Relaxed structures: SnSi7Ge8

In SnSi7Ge8, one Ge atom in 24 (site 2 of 4) was replaced by P, As or Bi. All runs used one cell of 48 atoms, in which the atoms and the lattice relaxed.

SnSi7Ge8 (C2), relaxed in r2SCAN:
{"group": "C2", "cell": {"a": 7.94, "b": 11.228, "c": 7.937, "beta": 90.01}, "sites": [["Ge", "4c", 0, 0.1245, 0.7499], ["Ge", "4c", 0, 0.6315, 0.7331], ["Ge", "4c", 0.2359, 0.8662, 0.0001], ["Ge", "4c", 0.2477, 0.3777, 0.5], ["Si", "2a", 0, 0.9988, 0], ["Si", "2b", 0, 0.0001, 0.5], ["Si", "2b", 0, 0.5007, 0.5], ["Si", "4c", 0.2498, 0.7501, 0.2547], ["Si", "4c", 0.2498, 0.7501, 0.7454], ["Sn", "2a", 0, 0.5003, 0]]}

SnSi7Ge8 (C2), relaxed in PBEsol:
{"group": "C2", "cell": {"a": 7.93, "b": 11.213, "c": 7.927, "beta": 90.02}, "sites": [["Ge", "4c", 0, 0.1245, 0.7499], ["Ge", "4c", 0.0001, 0.6317, 0.7329], ["Ge", "4c", 0.2357, 0.866, 0.0001], ["Ge", "4c", 0.2476, 0.3777, 0.4999], ["Si", "2a", 0, 0.9989, 0], ["Si", "2b", 0, 0.5005, 0.5], ["Si", "2b", 0, 0, 0.5], ["Si", "4c", 0.2499, 0.2501, 0.2547], ["Si", "4c", 0.2499, 0.2501, 0.7452], ["Sn", "2a", 0, 0.5004, 0]]}

SnSi7Ge8 (started in C2), relaxed in HSE06:
{"group": "Amm2", "cell": {"a": 7.949, "b": 7.949, "c": 11.237}, "sites": [["Ge", "4c", 0.2501, 0, 0.8754], ["Ge", "4c", 0.2666, 0, 0.3687], ["Ge", "4d", 0, 0.2361, 0.1337], ["Ge", "4e", 0.5, 0.2478, 0.6223], ["Si", "2a", 0, 0, 0.0011], ["Si", "2b", 0.5, 0, 0.4995], ["Si", "2b", 0.5, 0, 0.9998], ["Si", "8f", 0.2546, 0.2499, 0.2499], ["Sn", "2a", 0, 0, 0.4998]]}

P substituting for Ge (site 2 of 4) in SnSi7Ge8 (C2), 1 in 24, relaxed in r2SCAN:
48
Lattice="7.9048 -3.9374 5.6141 -7.9064 3.9374 5.6163 -7.9386 -7.9409 0.0011" pbc="T T T"
Ge -3.991 -5.933 1.362
Ge -3.961 -2 1.38
Ge -7.908 -6.074 1.482
Ge 0.01 -1.868 1.492
Si -9.936 -5.988 2.791
Si -2.041 -5.95 2.803
Si -5.915 -5.95 2.812
Si -5.904 -1.968 2.809
Si -2.015 -1.982 2.801
Si 2.01 -1.98 2.811
Ge -5.826 -7.934 4.132
Ge -2.138 -7.92 4.135
Ge -2.117 -0.011 4.13
Ge -9.912 -4.004 4.202
Ge -5.959 -3.96 4.222
Ge -1.991 -3.965 4.222
Ge 1.98 -3.969 4.221
Ge -5.809 0.008 4.157
Si -3.982 -7.927 5.603
Sn -0.03 -7.905 5.611
Si 3.937 -7.902 5.612
Si -15.813 -4.008 5.601
Si -11.919 -3.989 5.584
Si -3.98 -3.975 5.619
Si 0.001 -3.951 5.635
Si 3.954 -3.941 5.632
Sn -7.925 -0.034 5.621
Si -3.956 -0.018 5.607
Sn -0.003 -0.003 5.599
Si -7.933 -3.992 5.65
Ge -3.985 -9.873 7
Ge -3.967 -5.98 6.996
Ge -3.97 -1.981 6.989
Ge -3.976 1.952 6.969
Ge -7.934 -5.872 7.134
Ge -0.011 -5.815 7.122
Ge -7.927 -2.126 7.131
Ge -0.012 -2.076 7.13
Si -5.909 -5.986 8.443
Si -9.962 -5.945 8.409
Si -2.025 -5.943 8.427
Si -5.909 -2.024 8.425
Si -2.03 -1.986 8.426
Si 2.005 -1.944 8.444
P -5.957 -7.934 9.834
Ge -5.818 -3.999 9.771
Ge -2.128 -3.965 9.755
Ge -1.978 0.01 9.816

P substituting for Ge (site 2 of 4) in SnSi7Ge8 (C2), 1 in 24, relaxed in PBEsol:
48
Lattice="7.8964 -3.9372 5.6069 -7.8966 3.9377 5.6075 -7.9215 -7.9249 -0.0002" pbc="T T T"
Si -3.958 -3.956 0.002
Ge -3.981 -5.924 1.358
Ge -3.954 -1.994 1.379
Ge -7.889 -6.063 1.478
Ge 0.014 -1.86 1.49
Si -9.915 -5.975 2.784
Si -5.899 -5.933 2.808
Si -2.036 -5.939 2.799
Si -5.892 -1.958 2.805
Si -2.01 -1.979 2.796
Si 2.01 -1.982 2.808
Ge -5.81 -7.919 4.123
Ge -2.131 -7.908 4.128
Ge -2.117 -0.011 4.123
Ge -9.894 -3.995 4.193
Ge -1.985 -3.958 4.215
Ge 1.983 -3.968 4.214
Ge -5.949 -3.947 4.214
Ge -5.799 0.015 4.152
Si -3.971 -7.914 5.596
Sn -0.025 -7.893 5.604
Si -11.902 -3.977 5.568
Si -7.919 -3.982 5.64
Si -3.973 -3.968 5.61
Si 0.005 -3.944 5.624
Si 3.952 -3.937 5.625
Sn -7.914 -0.029 5.613
Si -3.949 -0.017 5.603
Sn -0.003 -0.003 5.589
Ge -3.971 -9.856 6.99
Ge -3.956 -5.97 6.987
Ge -3.962 -1.978 6.979
Ge -3.973 1.953 6.957
Ge -7.916 -5.858 7.126
Ge -0.007 -5.803 7.114
Ge -7.914 -2.12 7.123
Ge -0.008 -2.074 7.123
Si -5.894 -5.98 8.435
Si -9.946 -5.929 8.393
Si -2.019 -5.936 8.416
Si -5.896 -2.019 8.412
Si -2.026 -1.98 8.414
Si 2.007 -1.935 8.436
Ge -2.123 -3.958 9.739
P -5.94 -7.919 9.815
Ge -5.804 -3.992 9.757
Ge -1.974 0.014 9.799
Si -7.886 -7.927 11.187

P substituting for Ge (site 2 of 4) in SnSi7Ge8 (C2), 1 in 24, relaxed in HSE06:
48
Lattice="7.9353 -3.9701 5.6089 -7.9366 3.9708 5.6111 -7.9267 -7.9223 0.0004" pbc="T T T"
Ge -3.98 -5.925 1.359
Ge -3.964 -1.99 1.378
Ge -7.903 -6.048 1.482
Ge 0.02 -1.872 1.487
Si -9.933 -5.955 2.788
Si -5.906 -5.933 2.809
Si -2.023 -5.95 2.796
Si -5.91 -1.953 2.807
Si -2.011 -1.976 2.793
Si 2.022 -1.992 2.808
Ge -5.811 -7.924 4.129
Ge -2.114 -7.923 4.131
Ge -2.12 -0.003 4.126
Ge -9.92 -3.971 4.198
Ge -1.981 -3.962 4.219
Ge 1.998 -3.98 4.218
Ge -5.955 -3.945 4.219
Ge -5.822 0.028 4.154
Si -3.963 -7.924 5.598
Sn -0.003 -7.914 5.607
Si 3.973 -7.924 5.607
Si -11.932 -3.956 5.577
Si -7.936 -3.967 5.641
Si -3.976 -3.967 5.618
Si 0.018 -3.954 5.634
Si 3.978 -3.96 5.624
Sn -7.941 -0.005 5.613
Si -3.963 -0.005 5.604
Sn -0.004 -0.001 5.592
Ge -3.953 -9.871 6.99
Ge -3.958 -5.978 6.994
Ge -3.969 -1.97 6.985
Ge -3.992 1.966 6.964
Ge -7.933 -5.853 7.123
Ge 0.007 -5.824 7.116
Ge -7.935 -2.096 7.12
Ge 0 -2.07 7.126
Si -5.909 -5.978 8.437
Si -9.963 -5.921 8.399
Si -2.01 -5.944 8.419
Si -5.913 -2.002 8.416
Si -2.025 -1.979 8.418
Si 2.026 -1.947 8.436
Ge -2.116 -3.961 9.747
P -5.94 -7.924 9.823
Ge -5.818 -3.984 9.763
Ge -1.98 0.016 9.806
Si -7.894 -7.92 11.201

As substituting for Ge (site 2 of 4) in SnSi7Ge8 (C2), 1 in 24, relaxed in r2SCAN:
48
Lattice="7.914 -3.9396 5.6239 -7.9169 3.9401 5.6285 -7.9562 -7.9612 0.0016" pbc="T T T"
Si -0.034 -0.004 0.037
Ge -3.993 -5.938 1.379
Ge -3.97 -2.009 1.381
Ge -7.939 -6.08 1.505
Ge 0 -1.883 1.51
Si -9.964 -5.998 2.811
Si -5.93 -5.97 2.821
Si -2.042 -5.959 2.812
Si -5.915 -1.993 2.813
Si -2.025 -1.99 2.812
Si 2.013 -1.976 2.817
Ge -5.841 -7.954 4.143
Ge -2.146 -7.936 4.144
Ge -2.117 -0.012 4.142
Ge -9.92 -4.008 4.215
Ge -5.964 -3.979 4.23
Ge -1.998 -3.975 4.229
Ge 1.972 -3.967 4.227
Ge -5.816 -0.021 4.162
Si -3.995 -7.946 5.614
Sn -0.035 -7.925 5.621
Si -11.879 -4.004 5.647
Si -3.982 -3.979 5.625
Si -0.011 -3.966 5.639
Si 3.95 -3.953 5.632
Sn -7.937 -0.036 5.629
Si -3.96 -0.019 5.618
Sn 0 -0.001 5.615
Si -7.943 -3.995 5.651
Ge -3.99 -9.907 6.999
Ge -3.97 -5.982 6.996
Ge -3.978 -1.985 7.002
Ge -3.969 1.945 6.999
Ge -7.96 -5.873 7.133
Ge -0.017 -5.83 7.132
Ge -7.94 -2.13 7.141
Ge -0.023 -2.092 7.128
Si -9.974 -5.969 8.438
Si -2.033 -5.951 8.44
Si -5.924 -5.934 8.413
Si -5.921 -2.013 8.44
Si -2.035 -1.995 8.44
Si 2.007 -2.012 8.413
Ge -5.83 -3.986 9.788
Ge -2.133 -3.974 9.772
Ge -1.995 -0.001 9.839
As -5.976 -7.953 9.853
Si -3.976 -3.974 11.248

As substituting for Ge (site 2 of 4) in SnSi7Ge8 (C2), 1 in 24, relaxed in PBEsol:
48
Lattice="7.9062 -3.9414 5.6181 -7.908 3.9422 5.6213 -7.9365 -7.9425 0.0008" pbc="T T T"
Si -0.033 -0.004 0.029
Ge -3.982 -5.926 1.376
Ge -3.961 -2.002 1.38
Ge -7.919 -6.065 1.503
Ge 0.003 -1.878 1.509
Si -9.943 -5.98 2.806
Si -5.912 -5.952 2.819
Si -2.035 -5.948 2.81
Si -5.903 -1.984 2.81
Si -2.02 -1.987 2.81
Si 2.012 -1.979 2.817
Ge -5.822 -7.937 4.136
Ge -2.138 -7.923 4.137
Ge -2.116 -0.011 4.135
Ge -9.9 -3.995 4.207
Ge -5.953 -3.966 4.224
Ge -1.991 -3.967 4.223
Ge 1.975 -3.965 4.222
Ge -5.804 -0.015 4.158
Si -3.981 -7.931 5.609
Sn -0.029 -7.912 5.613
Si -11.858 -3.987 5.635
Si -7.928 -3.982 5.641
Si -3.974 -3.971 5.617
Si -0.005 -3.959 5.629
Si 3.949 -3.951 5.626
Sn -7.925 -0.029 5.62
Si -3.953 -0.017 5.614
Sn 0 -0.001 5.605
Ge -3.973 -9.889 6.991
Ge -3.957 -5.971 6.988
Ge -3.969 -1.98 6.994
Ge -3.966 1.946 6.99
Ge -7.942 -5.857 7.126
Ge -0.011 -5.819 7.126
Ge -7.926 -2.122 7.135
Ge -0.02 -2.09 7.122
Si -9.956 -5.951 8.427
Si -5.908 -5.923 8.406
Si -2.026 -5.944 8.432
Si -5.907 -2.005 8.43
Si -2.03 -1.988 8.432
Si 2.009 -2.008 8.407
As -5.958 -7.936 9.839
Ge -5.815 -3.974 9.777
Ge -2.128 -3.967 9.759
Ge -1.992 0.003 9.825
Si -3.966 -3.964 11.238

As substituting for Ge (site 2 of 4) in SnSi7Ge8 (C2), 1 in 24, relaxed in HSE06:
48
Lattice="7.9455 -3.9749 5.6171 -7.9487 3.9757 5.6222 -7.945 -7.9463 0.0017" pbc="T T T"
Si -0.035 -0.001 0.034
Ge -3.982 -5.934 1.376
Ge -3.971 -1.998 1.379
Ge -7.935 -6.059 1.503
Ge 0.007 -1.886 1.505
Si -9.963 -5.967 2.806
Si -5.921 -5.956 2.817
Si -2.026 -5.963 2.807
Si -5.922 -1.98 2.81
Si -2.021 -1.985 2.807
Si 2.023 -1.991 2.814
Ge -5.827 -7.947 4.139
Ge -2.121 -7.944 4.138
Ge -2.121 -0.002 4.138
Ge -9.929 -3.976 4.211
Ge -5.962 -3.968 4.226
Ge -1.988 -3.973 4.225
Ge 1.991 -3.979 4.224
Ge -5.83 -0.002 4.159
Si -3.974 -7.945 5.609
Sn -0.007 -7.938 5.616
Si -11.889 -3.97 5.64
Si -7.948 -3.973 5.642
Si -3.979 -3.973 5.622
Si 0.007 -3.971 5.635
Si 3.975 -3.975 5.624
Sn -7.953 -0.005 5.622
Si -3.969 -0.006 5.615
Sn -0.002 -0.002 5.607
Ge -3.96 -9.911 6.989
Ge -3.963 -5.98 6.991
Ge -3.977 -1.975 6.997
Ge -3.987 1.962 6.992
Ge -7.959 -5.857 7.121
Ge 0.002 -5.842 7.125
Ge -7.951 -2.102 7.13
Ge -0.01 -2.091 7.122
Si -2.021 -5.957 8.43
Si -9.977 -5.948 8.425
Si -5.922 -5.923 8.405
Si -5.927 -1.992 8.429
Si -2.028 -1.989 8.431
Si 2.025 -2.023 8.403
As -5.96 -7.946 9.84
Ge -5.831 -3.969 9.777
Ge -2.122 -3.973 9.763
Ge -1.997 0.006 9.827
Si -3.973 -3.967 11.236

Bi substituting for Ge (site 2 of 4) in SnSi7Ge8 (C2), 1 in 24, relaxed in r2SCAN:
48
Lattice="7.9621 -3.983 5.6468 -7.9679 3.9835 5.6554 -7.972 -7.9805 0.0037" pbc="T T T"
Si -0.2 -0.008 0.166
Ge -3.979 -5.934 1.421
Ge -3.982 -2.012 1.383
Ge -7.996 -6.067 1.559
Ge -0.016 -1.918 1.556
Si -5.945 -5.995 2.841
Si -2.026 -5.977 2.836
Si -5.938 -2.036 2.819
Si -2.04 -2.002 2.843
Si 2.029 -1.983 2.835
Si -10.018 -5.978 2.851
Ge -5.847 -7.98 4.171
Ge -2.134 -7.976 4.162
Ge -9.933 -3.975 4.242
Ge -5.968 -4.009 4.249
Ge -2.001 -3.99 4.245
Ge 1.974 -3.969 4.243
Ge -5.84 -0.068 4.175
Ge -2.121 0 4.168
Si -3.99 -7.98 5.64
Sn -0.013 -7.975 5.648
Si -7.96 -3.97 5.647
Si -3.977 -3.98 5.638
Si -0.02 -4.001 5.649
Si 3.961 -4.005 5.628
Si -3.975 -0.007 5.646
Sn -7.967 -7.979 5.653
Sn -7.972 -0.006 5.651
Si -11.768 -3.986 5.802
Ge -3.959 -9.983 6.991
Ge -3.96 -5.979 6.996
Ge -3.988 -1.981 7.036
Ge -8.007 -5.843 7.124
Ge -0.034 -2.131 7.126
Ge -3.967 1.946 7.07
Ge -0.005 -5.868 7.162
Ge -7.974 -2.111 7.165
Si -5.941 -5.775 8.336
Si 2.029 -2.203 8.331
Si -9.989 -5.992 8.499
Si -2.036 -5.967 8.472
Si -5.947 -1.959 8.471
Si -2.032 -2.012 8.475
Ge -2.132 -3.99 9.818
Ge -5.849 -3.925 9.827
Bi -5.993 -7.979 9.893
Ge -2.037 -0.019 9.889
Si -3.984 -3.984 11.295

Bi substituting for Ge (site 2 of 4) in SnSi7Ge8 (C2), 1 in 24, relaxed in PBEsol:
48
Lattice="7.9583 -3.9768 5.6383 -7.9602 3.9771 5.6411 -7.9709 -7.9773 0.0012" pbc="T T T"
Si -0.2 -0.01 0.163
Ge -3.979 -5.927 1.417
Ge -3.98 -2.01 1.378
Ge -7.99 -6.065 1.558
Ge -0.014 -1.919 1.558
Si -10.016 -5.976 2.844
Si -5.94 -5.992 2.836
Si -2.028 -5.974 2.828
Si -5.933 -2.038 2.809
Si -2.043 -2.001 2.834
Si 2.031 -1.981 2.833
Ge -5.843 -7.975 4.162
Ge -2.14 -7.97 4.152
Ge -9.928 -3.973 4.226
Ge -5.962 -4.006 4.237
Ge -2 -3.989 4.233
Ge 1.973 -3.966 4.235
Ge -5.833 -0.073 4.168
Ge -2.118 -0.003 4.158
Sn -7.964 -7.976 5.64
Si -3.991 -7.975 5.632
Sn -0.017 -7.968 5.637
Si -7.955 -3.969 5.627
Si -3.975 -3.979 5.625
Si -0.019 -3.998 5.633
Si 3.959 -4 5.617
Sn -7.967 -0.01 5.635
Si -3.97 -0.01 5.638
Si -11.763 -3.987 5.785
Ge -3.955 -9.975 6.975
Ge -3.953 -5.977 6.979
Ge -3.984 -1.983 7.019
Ge -0.004 -5.859 7.149
Ge -8.005 -5.84 7.109
Ge -7.967 -2.116 7.149
Ge -0.036 -2.131 7.113
Ge -3.963 1.94 7.056
Si -5.935 -5.773 8.316
Si 2.031 -2.198 8.316
Si -5.939 -1.958 8.45
Si -9.988 -5.994 8.482
Si -2.036 -5.964 8.454
Si -2.034 -2.011 8.458
Ge -2.132 -3.988 9.797
Ge -5.842 -3.921 9.808
Bi -5.989 -7.974 9.869
Ge -2.034 -0.022 9.864
Si -3.98 -3.981 11.274

Bi substituting for Ge (site 2 of 4) in SnSi7Ge8 (C2), 1 in 24, relaxed in HSE06:
48
Lattice="7.9802 -3.994 5.6396 -7.9857 3.994 5.6473 -7.9833 -7.9887 0.0039" pbc="T T T"
Si -0.198 -0.006 0.162
Ge -3.981 -5.943 1.418
Ge -3.99 -2.015 1.382
Ge -8.005 -6.07 1.556
Ge -0.018 -1.921 1.552
Si -10.032 -5.983 2.849
Si -5.952 -5.998 2.834
Si -2.025 -5.984 2.831
Si -5.951 -2.032 2.815
Si -2.045 -2.005 2.837
Si 2.032 -1.99 2.83
Ge -5.856 -7.989 4.164
Ge -2.132 -7.986 4.158
Ge -9.952 -3.974 4.236
Ge -5.976 -4.009 4.242
Ge -2.002 -3.996 4.239
Ge 1.981 -3.98 4.238
Ge -5.852 -0.063 4.172
Ge -2.124 -0.001 4.164
Sn -7.979 -7.99 5.647
Si -3.994 -7.988 5.635
Sn -0.008 -7.989 5.641
Si -7.974 -3.974 5.643
Si -3.982 -3.982 5.63
Si -0.016 -4.01 5.639
Si 3.974 -4.012 5.626
Sn -7.987 0.001 5.642
Si -3.984 -0.005 5.64
Si -11.791 -3.989 5.792
Ge -3.961 -9.991 6.986
Ge -3.966 -5.984 6.985
Ge -3.994 -1.982 7.025
Ge -8.02 -5.855 7.118
Ge -0.003 -5.88 7.15
Ge -0.031 -2.136 7.114
Ge -3.979 1.95 7.061
Ge -7.987 -2.105 7.154
Si -5.951 -5.79 8.328
Si 2.035 -2.198 8.325
Si -10.009 -5.997 8.488
Si -2.038 -5.98 8.457
Si -5.956 -1.963 8.459
Si -2.034 -2.01 8.46
Ge -2.132 -3.996 9.802
Ge -5.86 -3.932 9.815
Bi -5.999 -7.988 9.884
Ge -2.039 -0.019 9.874
Si -3.991 -3.991 11.281
